Relaxed structures: CsLiCl2

Films of CsLiCl2 were cut with (001) or (100) faces. Each has the bulk's composition, and bare surfaces. The in-plane lattice was held at the bulk's, and all atoms relaxed.

The (001) surface of CsLiCl2 (P4/nmm), 9.4 Å film, relaxed in HSE06:
8
Lattice="4.9217 0 0 0 4.9217 0 0 0 19.1822" pbc="T T F"
Cl 2.461 0 6.47
Cs 0 2.461 6.697
Li 2.461 0 8.796
Cl 0 0 9.591
Cl 2.461 2.461 9.591
Li 0 2.461 10.386
Cs 2.461 0 12.485
Cl 0 2.461 12.713

The (001) surface of CsLiCl2 (P4/nmm), 9.4 Å film, relaxed in PBEsol:
8
Lattice="4.8409 0 0 0 4.8409 0 0 0 19.1822" pbc="T T F"
Cl 2.42 0 6.501
Cs 0 2.42 6.773
Li 2.42 0 8.81
Cl 0 0 9.591
Cl 2.42 2.42 9.591
Li 0 2.42 10.372
Cs 2.42 0 12.409
Cl 0 2.42 12.682

The (001) surface of CsLiCl2 (P4/nmm), 9.4 Å film, relaxed in r2SCAN:
8
Lattice="4.9105 0 0 0 4.9105 0 0 0 19.1822" pbc="T T F"
Cl 2.455 0 6.485
Cs 0 2.455 6.735
Li 2.455 0 8.807
Cl 0 0 9.591
Cl 2.455 2.455 9.591
Li 0 2.455 10.375
Cs 2.455 0 12.447
Cl 0 2.455 12.697

The (100) surface of CsLiCl2 (P4/nmm), 12.1 Å film, relaxed in HSE06:
20
Lattice="4.9217 0 0 0 9.569 0 0 0 22.6819" pbc="T T F"
Cl 0 0.16 6.379
Cs 2.461 2.957 6.465
Cl 2.461 6.383 6.516
Li 2.461 8.652 6.674
Li 0 0.765 8.79
Cl 0 3.123 8.841
Cl 2.461 0.011 8.894
Cs 0 6.643 8.86
Cl 0 0.019 11.341
Cs 2.461 2.899 11.341
Cl 2.461 6.431 11.341
Li 2.461 8.772 11.341
Cl 2.461 0.011 13.787
Cl 0 3.123 13.841
Cs 0 6.643 13.822
Li 0 0.765 13.892
Li 2.461 8.652 16.008
Cs 2.461 2.957 16.217
Cl 2.461 6.383 16.166
Cl 0 0.16 16.303

The (100) surface of CsLiCl2 (P4/nmm), 12.1 Å film, relaxed in PBEsol:
20
Lattice="4.8409 0 0 0 9.3628 0 0 0 22.6819" pbc="T T F"
Cl 0 0.153 6.437
Cs 2.42 2.871 6.573
Cl 2.42 6.205 6.6
Li 2.42 8.471 6.7
Li 0 0.748 8.843
Cl 2.42 0.023 8.929
Cl 0 3.09 8.895
Cs 0 6.528 8.902
Cl 0 0.022 11.341
Cs 2.42 2.828 11.341
Cl 2.42 6.264 11.341
Li 2.42 8.589 11.341
Cl 2.42 0.023 13.753
Li 0 0.748 13.839
Cl 0 3.09 13.787
Cs 0 6.528 13.78
Li 2.42 8.471 15.982
Cs 2.42 2.871 16.109
Cl 2.42 6.205 16.082
Cl 0 0.153 16.245

The (100) surface of CsLiCl2 (P4/nmm), 12.1 Å film, relaxed in r2SCAN:
20
Lattice="4.9105 0 0 0 9.4705 0 0 0 22.6819" pbc="T T F"
Cl 0 0.14 6.387
Cs 2.455 2.904 6.476
Cl 2.455 6.296 6.525
Li 2.455 8.566 6.661
Li 0 0.758 8.809
Cl 2.455 0.02 8.9
Cl 0 3.111 8.854
Cs 0 6.603 8.871
Cl 0 0.02 11.341
Cs 2.455 2.864 11.341
Cl 2.455 6.355 11.341
Li 2.455 8.693 11.341
Cl 2.455 0.02 13.782
Cl 0 3.111 13.828
Cs 0 6.603 13.811
Li 0 0.758 13.873
Li 2.455 8.566 16.021
Cs 2.455 2.904 16.206
Cl 2.455 6.296 16.156
Cl 0 0.14 16.295
